Crystal record: Nd3FeCrSe7 (P63)

The starting structure is that of Gd3NiGaSe7 (P21), with Gd replaced by Nd, Ni replaced by Cr, and Ga replaced by Fe.

VASP relaxed the atoms and the lattice in PBE, with PBE PAW potentials (Cr_pv, Fe_pv, Se, Nd_3), a 520 eV cutoff, Gaussian smearing of 0.05 eV and 3×4×3 k-points along the computed cell's own vectors. The spins are collinear and spin–orbit coupling is left out, so no moment has an orbital part. An atom's moment is the part within a sphere round it, so the atoms' moments needn't add up to the cell's. In a test, such moments on V to Ni lay typically 0.2 to 0.4 μB from measured ordered moments. In a test, a search of spin orders like the one below ended with antiparallel spins for three in four known antiferromagnets, and with parallel ones for seven in eight ferromagnets.

Computing times, on virtual CPUs of a shared Intel Xeon server
Method | k-points | Work | Runs | Total CPU time
PBE (VASP) | 3×4×3 | 1 cell of 24 atoms, relaxed | 6 | 5.9 h
A total includes any relaxation, mostly from another method's geometry, and further runs for band edges, spin states, other properties or references, whose cells and meshes can differ.

The 4f electrons of Nd are frozen in the core, as in Nd³⁺, so no computed moment includes theirs. By Hund's rules the free ion has 3.27 μB, from spin and orbit together, and a crystal's field can lower that. The PBE formation energy is against the pure elements, each relaxed by the same method. It includes the fitted corrections of Wang et al. (2021) that the Materials Project uses: −0.472 eV for each Se. In a test on known compounds, such values lay typically 0.05 eV per atom from measured enthalpies, and over 0.18 in one case of ten. It doesn't show whether the crystal is stable against other compounds.

Property | Method and value
Net spin moment of the 24-atom cell, without the 4f electrons of Nd | PBE gives 0.00 μB
Formation energy | PBE gives −1.551 eV/atom
Volume | PBE gives 24.75 Å³ per atom

In PBE the state given has antiparallel spins that cancel, and no gap or one of under 0.1 eV. Its spins started with sizes of 4 μB on Cr and 5 μB on Fe. The crystal was first relaxed from a start with parallel spins, and two other patterns of signs were then tried at that geometry. The lower lay 24 meV per atom of Cr or Fe below the first state, so it was relaxed in its turn and is the one given. The first had parallel spins, with a net moment of 14.85 μB for this cell. An order that wasn't tried may lie lower. The relaxation kept the symmetry of the atoms and their starting spins. Any distortions of under 0.02 Å were then averaged out. The crystal started in the space group P21 and ended in P63. That change may belong to this one state at 0 K, and need not be seen in a sample.

The crystal is hexagonal (P63). Its 24-atom cell in extended XYZ format, in Å:
24
Lattice="10.3105 0 -0.0041 0 6.453 0 -5.1517 0 8.9312" pbc="T T T"
Cr 0 3.183 0
Cr 0 6.41 0
Fe 0.002 5.951 5.953
Fe 5.156 2.725 2.974
Se 3.106 3.512 3.92
Se 5.363 3.512 0.726
Se 7.001 3.512 4.278
Se 2.053 0.286 5.007
Se -0.204 0.286 8.202
Se -1.842 0.286 4.65
Se 0.002 3.551 5.953
Se 5.156 0.324 2.974
Se -3.469 4.757 7.79
Se 0.147 4.757 2.028
Se 3.329 4.757 8.041
Se 8.628 1.53 1.137
Se 5.012 1.53 6.9
Se 1.829 1.53 0.886
Nd 3.146 5.256 1.486
Nd 7.451 5.256 1.977
Nd 4.873 5.256 5.46
Nd 2.013 2.03 7.441
Nd -2.292 2.03 6.95
Nd 0.286 2.03 3.467

Spin moments in μB, without the 4f electrons of Nd, in the same order of atoms:
PBE: 2.90 −2.90 3.15 −3.15 −0.07 −0.07 −0.07 0.07 0.07 0.07 0.05 −0.05 −0.02 −0.02 −0.02 0.02 0.02 0.02 −0.01 −0.01 −0.01 0.01 0.01 0.01